SnPbAuCl7 (P1)

This crystal was built from Pb2AuI7 (P-1) by replacing 50% of the Pb by Sn in an ordered pattern, then replacing I by Cl.

Method
We optimised the atoms and lattice with plane-wave r2SCAN in our DFT code. We then ran the hybrid HSE06 (VASP) on the result. For comparison we relaxed it with PBEsol (our DFT code).

Computing times, on virtual CPUs of a shared AMD EPYC server
Method | k-points | One run
r2SCAN (our DFT code) | 7×4×3 | 3 min on 1 CPU
PBEsol (our DFT code) | 7×4×3 | 93 s on 1 CPU
HSE06 (VASP) | 4×2×2 | not given
One run is the wall time to compute the 10-atom cell from scratch, at fixed geometry with those k-points, plus any analysis of its bands, orbitals and charges, which differs between methods.

Spin-orbit coupling is left out of the properties listed below, though the crystal holds Pb.

Properties
Property | Method and value
Band gap (eV) | r2SCAN gives 1.39, HSE06 gives 2.10, PBEsol gives 1.21
Formation energy (eV/atom) | r2SCAN gives −0.957, PBEsol gives −0.846
Volume per atom (Å³) | r2SCAN gives 28.46, PBEsol gives 27.27
Mean static permittivity | r2SCAN gives 16.7
Bulk modulus (GPa) | PBEsol gives 14
Long-wavelength refractive index | r2SCAN gives 2.05

In r2SCAN the valence edge is mainly Cl p and Sn s; the conduction edge is mainly Cl p and Au d.

Stability
At 0 K, r2SCAN finds no imaginary vibration at the zone centre.

Structure
The crystal is triclinic, P1 (No. 1), with a = 4.324 Å, b = 6.485 Å, c = 11.056 Å, α = 75.1°, β = 83.9°, γ = 71.9°. Its sites are Cl (0.029, 0.000, 0.4995), (0.004, 0.903, 0.8145), (0.007, 0.098, 0.1871), (0.219, 0.285, 0.8990), (0.787, 0.716, 0.1017), (0.300, 0.478, 0.3727), (0.720, 0.518, 0.6289); Au (0.005, 0.001, 0.0007); Sn (0.275, 0.216, 0.6306); Pb (0.655, 0.785, 0.3653). Sn has 6 Cl at 2.58 to 3.14 Å; Pb has 8 Cl at 2.85 to 3.38 Å; Au has 4 Cl at 2.30 to 2.31 Å.